Relaxed structures: Rh

The outermost plane of Rh on both faces of a (111) film of Rh was replaced by Co, Cu or Pt. The film has 4 atoms in its cell. They relaxed, at the in-plane lattice that an earlier step gave it.

A (111) film of Rh, about 9 Å thick, relaxed in PBE (Quantum ESPRESSO):
4
Lattice="2.708 0 0 -1.354 2.3452 0 0 0 19.6384" pbc="T T F"
Rh 0 1.563 6.549
Rh 1.354 0.782 8.733
Rh 0 0 10.905
Rh 0 1.563 13.089

A (111) film of Rh, about 9 Å thick, with Co for the outermost Rh, spin-polarized, relaxed in PBE (Quantum ESPRESSO):
4
Lattice="2.708 0 0 -1.354 2.3452 0 0 0 19.5324" pbc="T T F"
Co 0 1.563 6.597
Rh 1.354 0.782 8.594
Rh 0 0 10.939
Co 0 1.563 12.935

A (111) film of Rh, about 9 Å thick, with Cu for the outermost Rh, relaxed in PBE (Quantum ESPRESSO):
4
Lattice="2.708 0 0 -1.354 2.3452 0 0 0 19.5324" pbc="T T F"
Cu 0 1.563 6.563
Rh 1.354 0.782 8.678
Rh 0 0 10.854
Cu 0 1.563 12.969

A (111) film of Rh, about 9 Å thick, with Pt for the outermost Rh, relaxed in PBE (Quantum ESPRESSO):
4
Lattice="2.708 0 0 -1.354 2.3452 0 0 0 19.5324" pbc="T T F"
Pt 0 1.563 6.389
Rh 1.354 0.782 8.702
Rh 0 0 10.83
Pt 0 1.563 13.143
